Crystal record: Mg2LiNi3In2 (P-4m2)

Mg2LiNi3In2 was built from MgAg2In (Fm-3m) by replacing Ag by Ni, then replacing 25% of the Ni by Li in an ordered pattern.

The geometry is from PBE (Quantum ESPRESSO, 50 Ry cutoff) under symmetry constraints. Values from the machine-learned potential SevenNet-l3i5 and PBEsol (VASP) follow a separate relaxation.

Computing times, on virtual CPUs of a shared server
Method | k-points | One run
PBE (Quantum ESPRESSO) | 9×9×6 | 2.2 min on 8 CPUs
PBEsol (VASP) | 9×9×6 | not given
SevenNet-l3i5 | n/a | under 1 s on 1 CPU
One run is the wall time to compute the 8-atom cell from scratch, at fixed geometry with those k-points, plus any analysis of its bands, orbitals and charges, which differs between methods.

The density of states is a broadened average over interpolated bands, and can be 20% or more from the value at the Fermi level itself. The properties listed below are for a state with no moment on Ni. The k-mesh alone changes the proportions of a cell here by 1.0%, so axial ratios and single lattice constants are uncertain by about that much.

data_Mg2LiNi3In2
_symmetry_space_group_name_H-M 'P-4m2'
_symmetry_Int_Tables_number 115
_cell_length_a 4.427
_cell_length_b 4.427
_cell_length_c 6.276
_cell_angle_alpha 90
_cell_angle_beta 90
_cell_angle_gamma 90
loop_
_atom_site_label
_atom_site_fract_x
_atom_site_fract_y
_atom_site_fract_z
Mg1 0.5 0 0.2595
Li1 0.5 0.5 0
Ni1 0 0 0.5
Ni2 0.5 0.5 0.5
Ni3 0 0 0
In1 0 0.5 0.2547

Property | PBE | SevenNet-l3i5 | PBEsol
Formation energy (eV/atom) | −0.210 | −0.239 | −0.233
Volume per atom (Å³) | 15.37 | 15.31 | 14.72
Bulk modulus (GPa) | n/a | 88 | n/a
Density of states within 0.4 eV of E_F (states/eV per atom) | 0.52 | n/a | 0.50

It has no band gap in PBE.

At 0 K, SevenNet-l3i5 finds no imaginary vibration in a supercell of 64 atoms. Its PBE energy of mixing from MgNi2In and MgLi2In in the Fm-3m structure is −10 meV/atom.